Computed properties of NbTaW2Si2 (Fmm2)

This crystal was modelled from HfTaW2Si2 (Fmm2; itself made from Ta2Si by substitution) by replacing Hf by Nb.

How was it computed?
Structure relaxed by r2SCAN in our DFT code. Relaxed separately: the hybrid HSE06 (our DFT code).

Computing times, on virtual CPUs of a shared AMD EPYC server
Method | k-points | One run
r2SCAN (our DFT code) | 10×10×10 | 2.2 min on 1 CPU
MS-B86bl (VASP) | 10×10×10 | not given
r2SCAN+SOC (our DFT code) | 10×10×10 | 2.5 min on 2 CPUs
HSE06 (our DFT code) | 8×8×8 | 90 s on 6 CPUs
PBEsol+DMFT (w2dynamics) | 8×8×8 | not given
One run is the wall time to compute the 6-atom cell from scratch, at fixed geometry with those k-points, plus any analysis of its bands, orbitals and charges, which differs between methods. DMFT's k-points and times are for primitive cells, which can have fewer atoms, and one run covers its bands and all the iterations of its loop.

The plasma energy is the unscreened one, from the bands' slopes on the Fermi surface, which was sampled on a fine grid of its own, and not on the k-mesh. It is not the plasmon's energy, which is shifted by transitions between bands. Among metals that have been measured, Drude fits to optical data mostly come within 10% of such values for simple and noble metals. They are up to about 40% lower for transition metals and their compounds, and lower still for strongly correlated ones. The mean over directions is a root mean square. Spin-orbit coupling can matter with Ta and W: in tests on metals with 5d elements, it lowered the plasma energy by 5% typically and 17% at most. The resistivity is only the part that phonons cause in a perfect, ordered crystal, by the Boltzmann equation with harmonic phonons and no thermal expansion. In tests, half of 74 compounds measured 1.1 to 2 times r2SCAN's value, or 1.2 to 2.1 times PBEsol's, in part from their defects. A quarter measured more, carbides often several times as much, and a few about a third less than was computed. Spin-orbit coupling is left out, and can matter with Ta or W: in tests with Ta, W, Re, Ir and Pt, leaving it out put the resistivity 4 to 36% low. With a mean free path under about 3 nm a real metal's resistivity begins to saturate. That is left out, and may be why PBEsol puts titanium's and vanadium's about 25% high. Vanadium's is 60% high in r2SCAN, which makes its coupling too strong. The mean over directions is the inverse of the mean conductivity, and is near a polycrystal's value. HSE06 tends to make a metal's bands too wide and its moments too large, so a GGA is often nearer to measurement.

Where are the atoms?
{"space_group": "Fmm2 (No. 42)", "abc_angstrom": [5.007, 8.601, 8.478], "angles": [90, 90, 90], "sites": [["Si", "8b", 0.25, 0.25, 0.2493], ["Nb", "4a", 0, 0, 0.1638], ["Ta", "4a", 0, 0, 0.839], ["W", "8c", 0, 0.1604, 0.4993]]}

What does the calculation predict?
Property | Method and value
Formation energy (eV/atom) | r2SCAN gives −0.371, HSE06 gives −0.395
Volume per atom (Å³) | r2SCAN gives 15.21, HSE06 gives 15.13
Resistivity from phonons at 300 K (mean over directions), in μΩ cm | r2SCAN gives 51.0
Drude plasma energy (mean over directions), in eV | r2SCAN gives 4.31

It has no band gap in r2SCAN, and the states at the Fermi level are mainly W d, Nb d and Ta d. It has none in HSE06 either. Dynamical mean-field theory (PBEsol+DMFT in w2dynamics; U = 3 eV and J = 0.48 eV on Nb d) describes the paramagnet at 600 K. Such results depend on U and J. The paramagnet is a Fermi liquid. It has a mass enhancement of 1.0 and no large unscreened d moment.

What is known of its stability?
At 0 K, r2SCAN finds no imaginary vibration in a supercell of 162 atoms.